Relaxed structures: Sn3AsTe2

Films of Sn3AsTe2 with (110) faces were cut to different thicknesses. Each has the bulk's composition, and bare surfaces. Indices refer to the conventional cell of the ordered crystal (I4/mmm). The in-plane lattice was held at the bulk's, and all atoms relaxed.

Sn3AsTe2 (I4/mmm), relaxed in PBEsol (our DFT code):
{"group": "I4/mmm", "cell": {"a": 4.286, "c": 18.489}, "sites": [["As", "2b", 0, 0, 0.5], ["Sn", "2a", 0, 0, 0], ["Sn", "4e", 0, 0, 0.348], ["Te", "4e", 0, 0, 0.1701]]}

Sn3AsTe2 (I4/mmm), relaxed in LDA (CP2K):
{"group": "I4/mmm", "cell": {"a": 4.262, "c": 18.366}, "sites": [["As", "2b", 0, 0, 0.5], ["Sn", "2a", 0, 0, 0], ["Sn", "4e", 0, 0, 0.3484], ["Te", "4e", 0, 0, 0.1698]]}

The (110) surface of Sn3AsTe2 (I4/mmm), 6.1 Å film, relaxed in r2SCAN (our DFT code):
12
Lattice="6.1243 0 0 -3.0621 9.3782 0 0 0 16.0289" pbc="T T F"
Te 3.062 3.15 6.359
Te 0 6.228 6.359
As 0 0 6.496
Sn 0 2.884 6.748
Sn 3.062 6.495 6.748
Sn 3.062 0 6.812
Sn 0 0 9.217
Sn 3.062 2.884 9.281
Sn 0 6.495 9.281
As 3.062 0 9.533
Te 0 3.15 9.67
Te 3.062 6.228 9.67

The (110) surface of Sn3AsTe2 (I4/mmm), 6.1 Å film, relaxed in PBEsol (our DFT code):
12
Lattice="6.0615 0 0 -3.0308 9.2443 0 0 0 16.0289" pbc="T T F"
Te 3.031 3.131 6.345
Te 0 6.113 6.345
As 0 0 6.469
Sn 3.031 0 6.842
Sn 0 2.871 6.771
Sn 3.031 6.373 6.771
Sn 0 0 9.187
Sn 3.031 2.871 9.258
Sn 0 6.373 9.258
As 3.031 0 9.56
Te 0 3.131 9.684
Te 3.031 6.113 9.684

The (110) surface of Sn3AsTe2 (I4/mmm), 6.1 Å film, relaxed in LDA (CP2K):
12
Lattice="6.0269 0 0 -3.0134 9.1823 0 0 0 16.0289" pbc="T T F"
Te 3.013 3.106 6.36
Te 0 6.076 6.36
As 0 0 6.504
Sn 3.013 0 6.843
Sn 0 2.848 6.776
Sn 3.013 6.334 6.776
Sn 0 0 9.186
Sn 3.013 2.848 9.253
Sn 0 6.334 9.253
As 3.013 0 9.525
Te 0 3.106 9.669
Te 3.013 6.076 9.669

The (110) surface of Sn3AsTe2 (I4/mmm), 9.1 Å film, relaxed in r2SCAN (our DFT code):
18
Lattice="6.1243 0 0 -3.0621 9.3782 0 0 0 19.0578" pbc="T T F"
Te 3.062 3.071 6.33
Te 0 6.307 6.33
Sn 0 2.778 6.543
Sn 3.062 6.6 6.543
As 0 0 6.597
Sn 3.062 0 6.76
Sn 0 0 9.529
As 3.062 0 9.529
Sn 3.062 2.896 9.529
Te 0 3.183 9.529
Te 3.062 6.195 9.529
Sn 0 6.483 9.529
Sn 3.062 0 12.298
As 0 0 12.46
Sn 0 2.778 12.515
Sn 3.062 6.6 12.515
Te 3.062 3.071 12.727
Te 0 6.307 12.727

The (110) surface of Sn3AsTe2 (I4/mmm), 9.1 Å film, relaxed in PBEsol (our DFT code):
18
Lattice="6.0615 0 0 -3.0308 9.2443 0 0 0 19.0578" pbc="T T F"
Te 3.031 3.09 6.363
Te 0 6.155 6.363
As 0 0 6.598
Sn 0 2.803 6.579
Sn 3.031 6.441 6.579
Sn 3.031 0 6.769
Sn 0 0 9.529
As 3.031 0 9.529
Sn 3.031 2.876 9.529
Te 0 3.163 9.529
Te 3.031 6.081 9.529
Sn 0 6.369 9.529
Sn 3.031 0 12.289
As 0 0 12.46
Sn 0 2.803 12.479
Sn 3.031 6.441 12.479
Te 3.031 3.09 12.695
Te 0 6.155 12.695

The (110) surface of Sn3AsTe2 (I4/mmm), 9.1 Å film, relaxed in LDA (CP2K):
18
Lattice="6.0269 0 0 -3.0134 9.1823 0 0 0 19.0578" pbc="T T F"
Te 3.013 3.052 6.393
Te 0 6.13 6.393
Sn 0 2.778 6.586
Sn 3.013 6.404 6.586
As 0 0 6.688
Sn 3.013 0 6.802
Sn 0 0 9.529
As 3.013 0 9.529
Sn 3.013 2.859 9.529
Te 0 3.132 9.529
Te 3.013 6.051 9.529
Sn 0 6.323 9.529
Sn 3.013 0 12.256
As 0 0 12.37
Sn 0 2.778 12.472
Sn 3.013 6.404 12.472
Te 3.013 3.052 12.665
Te 0 6.13 12.665

The (110) surface of Sn3AsTe2 (I4/mmm), 12.1 Å film, relaxed in r2SCAN (our DFT code):
24
Lattice="6.1243 0 0 -3.0621 9.3782 0 0 0 22.0867" pbc="T T F"
Te 3.062 3.098 6.26
Te 0 6.281 6.26
Sn 0 2.853 6.546
Sn 3.062 6.525 6.546
As 0 0 6.671
Sn 3.062 0 6.758
Sn 3.062 2.892 9.266
Sn 0 6.486 9.266
Sn 0 0 9.439
As 3.062 0 9.509
Te 0 3.164 9.482
Te 3.062 6.214 9.482
As 0 0 12.578
Sn 3.062 0 12.647
Te 3.062 3.164 12.605
Te 0 6.214 12.605
Sn 0 2.892 12.821
Sn 3.062 6.486 12.821
Sn 0 0 15.329
As 3.062 0 15.415
Sn 3.062 2.853 15.54
Sn 0 6.525 15.54
Te 0 3.098 15.826
Te 3.062 6.281 15.826

The (110) surface of Sn3AsTe2 (I4/mmm), 12.1 Å film, relaxed in PBEsol (our DFT code):
24
Lattice="6.0615 0 0 -3.0308 9.2443 0 0 0 22.0867" pbc="T T F"
Te 3.031 3.095 6.28
Te 0 6.149 6.28
As 0 0 6.618
Sn 0 2.861 6.62
Sn 3.031 6.384 6.62
Sn 3.031 0 6.822
Sn 3.031 2.864 9.294
Sn 0 6.38 9.294
Sn 0 0 9.395
Te 0 3.147 9.55
Te 3.031 6.097 9.55
As 3.031 0 9.566
As 0 0 12.52
Te 3.031 3.147 12.537
Te 0 6.097 12.537
Sn 3.031 0 12.692
Sn 0 2.864 12.793
Sn 3.031 6.38 12.793
Sn 0 0 15.264
As 3.031 0 15.468
Sn 3.031 2.861 15.466
Sn 0 6.384 15.466
Te 0 3.095 15.806
Te 3.031 6.149 15.806

The (110) surface of Sn3AsTe2 (I4/mmm), 12.1 Å film, relaxed in LDA (CP2K):
24
Lattice="6.0269 0 0 -3.0134 9.1823 0 0 0 22.0867" pbc="T T F"
Te 3.013 3.068 6.32
Te 0 6.115 6.32
Sn 0 2.826 6.643
Sn 3.013 6.356 6.643
As 0 0 6.701
Sn 3.013 0 6.849
Sn 3.013 2.845 9.306
Sn 0 6.337 9.306
Sn 0 0 9.436
As 3.013 0 9.566
Te 0 3.121 9.55
Te 3.013 6.062 9.55
As 0 0 12.521
Te 3.013 3.121 12.537
Te 0 6.062 12.537
Sn 3.013 0 12.651
Sn 0 2.845 12.781
Sn 3.013 6.337 12.781
Sn 0 0 15.237
As 3.013 0 15.385
Sn 3.013 2.826 15.443
Sn 0 6.356 15.443
Te 0 3.068 15.766
Te 3.013 6.115 15.766
